Tetragonal CuPdP from first principles

This crystal was modelled from CoPdP (P4/nmm) by replacing Co by Cu.

How was it computed?
We optimised the atoms and lattice with plane-wave r2SCAN in our DFT code, keeping the symmetry. For comparison we relaxed it with PBEsol (our DFT code).

Computing times, on virtual CPUs of a shared Intel Xeon server
Method | k-points | One run
r2SCAN (our DFT code) | 10×10×7 | 84 s on 1 CPU
PBEsol (our DFT code) | 10×10×7 | 69 s on 1 CPU
r2SCAN+rVV10 (our DFT code) | 10×10×7 | 53 s on 1 CPU
mBEEF (VASP) | 10×10×7 | not given
HSE06 (our DFT code) | 8×8×6 | 94 s on 4 CPUs
PBEsol+DMFT (w2dynamics) | 14×14×8 | not given
One run is the wall time to compute the 6-atom cell from scratch, at fixed geometry with those k-points, plus any analysis of its bands, orbitals and charges, which differs between methods. DMFT's k-points and times are for primitive cells, which can have fewer atoms, and one run covers its bands and all the iterations of its loop.

The formation energy's elemental references include orthorhombic P. The plasma energy is the unscreened one, from the bands' slopes on the Fermi surface, which was sampled on a fine grid of its own, and not on the k-mesh. It is not the plasmon's energy, which is shifted by transitions between bands. Among metals that have been measured, Drude fits to optical data mostly come within 10% of such values for simple and noble metals. They are up to about 40% lower for transition metals and their compounds, and lower still for strongly correlated ones. The mean over directions is a root mean square. The product ρλ of resistivity and mean free path follows from the Fermi surface alone, which was sampled on a fine grid of its own, and not on the k-mesh. It assumes one mean free path λ for all electrons, and gives neither ρ nor λ by itself. The smaller it is, the less resistivity a thin film's or wire's surfaces add. As a guide to real films it is rough: among metals that have been measured, fits to resistivity against thickness match it for some, and are larger for most, at times tenfold. The mean over directions is a harmonic one.

Where are the atoms?
The crystal is tetragonal (P4/nmm). Its primitive cell in extended XYZ format, in Å:
6
Lattice="3.6572 0 0 0 3.6572 0 0 0 6.1023" pbc="T T T"
P 1.829 0 4.513
P 0 1.829 1.59
Cu 0 0 0
Cu 1.829 1.829 0
Pd 1.829 0 2.14
Pd 0 1.829 3.963

What does the calculation predict?
Property | r2SCAN | PBEsol
Formation energy (eV/atom) | −0.177 | −0.213
Volume per atom (Å³) | 13.60 | 13.28
Drude plasma energy (mean over directions), in eV | 5.67 | 5.63
Resistivity times mean free path, ρλ (mean over directions), in 10⁻¹⁶ Ω m² | 9.2 | 9.2

It has no band gap in r2SCAN, and the states at the Fermi level are mainly P p and Pd d. It has none in HSE06 either. Dynamical mean-field theory (PBEsol+DMFT in w2dynamics; U = 5.1 eV and J = 0.7 eV on Pd d; a static U of 2 eV on P p) describes the paramagnet at 600 K. Such results depend on U and J, and some true Mott insulators stay metals. The paramagnet is a Fermi liquid. It has a mass enhancement of 1.0 and no large unscreened d moment.

What is known of its stability?
At 0 K, PBEsol finds it unstable against strain.